Relaxed structures: FeCo2Ge

The amount of Pt in FeCo2Ge was varied, by putting it in place of one Ge atom in cells of 32 and 16 atoms. In each cell the atoms and the lattice relaxed.

Pt substituting for Ge in FeCo2Ge (Fm-3m), 12.5% Pt, spin-polarized, relaxed in PBEsol:
{"group": "Fm-3m", "cell": {"a": 11.321}, "sites": [["Co", "32f", 0.1235, 0.1235, 0.1235], ["Co", "32f", 0.13, 0.13, 0.37], ["Fe", "8c", 0.25, 0.25, 0.25], ["Fe", "24e", 0, 0, 0.2567], ["Ge", "4a", 0, 0, 0], ["Ge", "24d", 0, 0.25, 0.25], ["Pt", "4b", 0, 0, 0.5]]}

Pt substituting for Ge in FeCo2Ge (Fm-3m), 12.5% Pt, spin-polarized, relaxed in r2SCAN:
{"group": "Fm-3m", "cell": {"a": 11.425}, "sites": [["Co", "32f", 0.1243, 0.1243, 0.1243], ["Co", "32f", 0.1285, 0.1285, 0.3715], ["Fe", "8c", 0.25, 0.25, 0.25], ["Fe", "24e", 0, 0, 0.2532], ["Ge", "4a", 0, 0, 0], ["Ge", "24d", 0, 0.25, 0.25], ["Pt", "4b", 0, 0, 0.5]]}

Pt substituting for Ge in FeCo2Ge (Fm-3m), 25% Pt, spin-polarized, relaxed in PBEsol:
{"group": "Pm-3m", "cell": {"a": 5.671}, "sites": [["Co", "8g", 0.2424, 0.2424, 0.2424], ["Fe", "1a", 0, 0, 0], ["Fe", "3c", 0, 0.5, 0.5], ["Ge", "3d", 0, 0, 0.5], ["Pt", "1b", 0.5, 0.5, 0.5]]}

Pt substituting for Ge in FeCo2Ge (Fm-3m), 25% Pt, spin-polarized, relaxed in r2SCAN:
{"group": "Pm-3m", "cell": {"a": 5.729}, "sites": [["Co", "8g", 0.2442, 0.2442, 0.2442], ["Fe", "1a", 0, 0, 0], ["Fe", "3c", 0, 0.5, 0.5], ["Ge", "3d", 0, 0, 0.5], ["Pt", "1b", 0.5, 0.5, 0.5]]}

Pt substituting for Ge in FeCo2Ge (Fm-3m), 25% Pt, spin-polarized, relaxed in HSE06 (doubtful):
{"group": "Pm-3m", "cell": {"a": 5.807}, "sites": [["Co", "8g", 0.2478, 0.2478, 0.2478], ["Fe", "1a", 0, 0, 0], ["Fe", "3c", 0, 0.5, 0.5], ["Ge", "3d", 0, 0, 0.5], ["Pt", "1b", 0.5, 0.5, 0.5]]}
